Relaxed structures: PbMnCl2I2

Sheets with different numbers of (100) layers were taken from layered PbMnCl2I2, stacked as in the bulk. Indices refer to the conventional cell of the ordered crystal (P2/m). Each sheet stands free in vacuum, and its atoms and in-plane lattice relaxed.

A sheet of PbMnCl2I2 (P2/m), 1 layer, spin-polarized, relaxed in PBE+D3(BJ) (VASP):
6
Lattice="7.3249 0 0 0 4.0219 0 0 0 16.8783" pbc="T T F"
I 5.78 2.011 6.483
Cl 2.593 0 7.151
Pb 0 0 8.439
Mn 3.662 2.011 8.439
Cl 4.732 0 9.728
I 1.545 2.011 10.395

A sheet of PbMnCl2I2 (P2/m), 2 layers, spin-polarized, relaxed in PBE+D3(BJ) (VASP):
12
Lattice="7.3257 0 0 0 4.0236 0 0 0 23.2813" pbc="T T F"
I 5.797 2.012 6.475
Cl 2.584 0 7.122
Pb 0.008 0 8.441
Mn 3.663 2.012 8.404
Cl 4.721 0 9.69
I 1.571 2.012 10.374
I 5.626 2.012 12.907
Cl 2.475 0 13.592
Pb 7.189 0 14.841
Mn 3.533 2.012 14.878
Cl 4.612 0 16.16
I 1.399 2.012 16.806
